Cubic LaAgZn2 from first principles

LaAgZn2 was modelled from ScAgZn2 (F-43m) by replacing Sc by La.

Structure relaxed by r2SCAN in our DFT code. Relaxed separately: the hybrid HSE06 (our DFT code).

Computing times, on virtual CPUs of a shared AMD EPYC server
Method | k-points | One run
r2SCAN (our DFT code) | 10×10×10 | 28 s on 1 CPU
MS-B86bl (VASP) | 10×10×10 | not given
MS2 (VASP) | 10×10×10 | not given
HSE06 (our DFT code) | 8×8×8 | 37 s on 4 CPUs
HISS (our DFT code) | 8×8×8 | 41 s on 4 CPUs
One run is the wall time to compute the 4-atom cell from scratch, at fixed geometry with those k-points, plus any analysis of its bands, orbitals and charges, which differs between methods.

A machine-learned potential finds that this structure, once disturbed, distorts and gains at least 82 meV per atom. The plasma energy is the unscreened one, from the bands' slopes on the Fermi surface, which was sampled on a fine grid of its own, and not on the k-mesh. It is not the plasmon's energy, which is shifted by transitions between bands. Among metals that have been measured, Drude fits to optical data mostly come within 10% of such values for simple and noble metals. They are up to about 40% lower for transition metals and their compounds, and lower still for strongly correlated ones. The product ρλ of resistivity and mean free path follows from the Fermi surface alone, which was sampled on a fine grid of its own, and not on the k-mesh. It assumes one mean free path λ for all electrons, and gives neither ρ nor λ by itself. The smaller it is, the less resistivity a thin film's or wire's surfaces add. As a guide to real films it is rough: among metals that have been measured, fits to resistivity against thickness match it for some, and are larger for most, at times tenfold. HSE06 tends to make a metal's bands too wide and its moments too large, so a GGA is often nearer to measurement.

data_LaAgZn2
_symmetry_space_group_name_H-M 'F-43m'
_symmetry_Int_Tables_number 216
_cell_length_a 6.961
_cell_length_b 6.961
_cell_length_c 6.961
_cell_angle_alpha 90
_cell_angle_beta 90
_cell_angle_gamma 90
loop_
_atom_site_label
_atom_site_fract_x
_atom_site_fract_y
_atom_site_fract_z
La1 0 0 0
Zn1 0 0 0.5
Zn2 0.25 0.25 0.75
Ag1 0.25 0.25 0.25

At 0 K, PBEsol in our DFT code finds almost no stiffness against one strain, though local-orbital PBEsol in the program SIESTA finds no imaginary vibration at the zone centre.

Method | Formation energy (eV/atom) | Volume per atom (Å³) | Drude plasma energy (mean over directions), in eV | Resistivity times mean free path, ρλ (mean over directions), in 10⁻¹⁶ Ω m²
r2SCAN | −0.217 | 21.08 | 3.80 | 19.6
HSE06 | −0.258 | 21.58 | n/a | n/a

It has no band gap in r2SCAN, and the states at the Fermi level are mainly La d and Zn p. It has none in HSE06 or HISS either. Local-orbital PBEsol in the program SIESTA disagrees on the volume per atom, giving 19.43 Å³.